Crystal record: BaWAs3 (C2/m)

BaWAs3 was modelled from BaWN3 (C2/m) by replacing N by As.

How was it computed?
r2SCAN: meta-GGA DFT (VASP), gave the structure
PBEsol: plane-wave DFT (VASP), relaxed for itself
PET-OMat-S: machine-learned potential, relaxed for itself

Computing times, on virtual CPUs of a shared AMD EPYC server
Method | k-points | One run
r2SCAN (VASP) | 8×8×5 | not given
r2SCAN (GPAW) | 8×8×5 | 26 min on 8 CPUs
PBEsol (VASP) | 8×8×5 | not given
rMGGAC (VASP) | 8×8×5 | not given
LAK (VASP) | 8×8×5 | not given
HSE06 (VASP) | 4×4×3 | not given
PET-OMat-S | n/a | under 1 s on 1 CPU
One run is the wall time to compute the 10-atom cell from scratch, at fixed geometry with those k-points, plus any analysis of its bands, orbitals and charges, which differs between methods.

An atom moved by 1.3 Å as the cell relaxed, so its bonds may not be those that it was built with. The density of states is a broadened average over interpolated bands, and can be 20% or more from the value at the Fermi level itself.

Where are the atoms?
The crystal is monoclinic (C2/m). Its primitive cell in POSCAR format:
BaWAs3
1.0
8.5239 -2.298 0.5799
8.5239 2.298 0.5799
-1.5929 0 7.3016
As Ba W
6 2 2
Direct
0.2275 0.2275 0.885
0.7725 0.7725 0.115
0.2932 0.2932 0.4661
0.7068 0.7068 0.5339
0.4684 0.4684 0.1472
0.5316 0.5316 0.8528
0.1116 0.1116 0.222
0.8884 0.8884 0.778
0.3308 0.3308 0.1707
0.6692 0.6692 0.8293

What is known of its stability?
At 0 K, PET-OMat-S finds no imaginary vibration in a supercell of 80 atoms.

What does the calculation predict?
Method | Formation energy (eV/atom) | Volume per atom (Å³) | Bulk modulus (GPa) | Density of states at E_F (states/eV per atom)
r2SCAN | −0.364 | 29.03 | n/a | 0.36
PBEsol | −0.236 | 27.95 | n/a | 0.43
PET-OMat-S | −0.242 | 29.50 | 35 | n/a

It has no band gap in r2SCAN, and the states at the Fermi level are mainly W d and As p.